Crystal record: Ba8LaYS10 (P4)

Ba8LaYS10 was modelled from Ba4LaO5 (I4) by replacing 50% of the La by Y in an ordered pattern, then replacing O by S.

Method
Structure relaxed by r2SCAN in the program VASP. Relaxed separately: PBEsol (Quantum ESPRESSO) and the machine-learned potential MACE-MPA-0.

Computing times, on virtual CPUs of a shared Intel Xeon server
Method | k-points | One run
r2SCAN (VASP) | 6×4×4 | not given
PBEsol (Quantum ESPRESSO) | 6×4×4 | 5.1 min on 16 CPUs
MACE-MPA-0 | n/a | under 1 s on 1 CPU
One run is the wall time to compute the 20-atom cell from scratch, at fixed geometry with those k-points, plus any analysis of its bands, orbitals and charges, which differs between methods.

The formation energy's elemental references include the S8 molecule. The density of states is a broadened average over interpolated bands, and can be 20% or more from the value at the Fermi level itself.

Structure
data_Ba8LaYS10
_symmetry_space_group_name_H-M 'P4'
_symmetry_Int_Tables_number 75
_cell_length_a 9.873
_cell_length_b 9.873
_cell_length_c 6.294
_cell_angle_alpha 90
_cell_angle_beta 90
_cell_angle_gamma 90
loop_
_atom_site_label
_atom_site_fract_x
_atom_site_fract_y
_atom_site_fract_z
S1 0 0 0.9648
S2 0.5 0.5 0.4976
S3 0.2693 0.0921 0.4974
S4 0.2159 0.4065 0.998
Ba1 0.2987 0.0968 0.9975
Ba2 0.1982 0.4041 0.4978
Y1 0 0 0.5259
La1 0.5 0.5 0.9981

Stability
At 0 K, MACE-MPA-0 finds no imaginary vibration in a supercell of 40 atoms.

Properties
Property | r2SCAN | PBEsol | MACE-MPA-0
Formation energy (eV/atom) | −2.376 | −2.115 | −2.043
Volume per atom (Å³) | 30.67 | 29.51 | 31.38
Bulk modulus (GPa) | n/a | n/a | 41
Density of states within 0.4 eV of E_F (states/eV per atom) | 0.26 | 0.25 | n/a

It has no band gap in r2SCAN, and the states at the Fermi level are mainly Ba d and La d.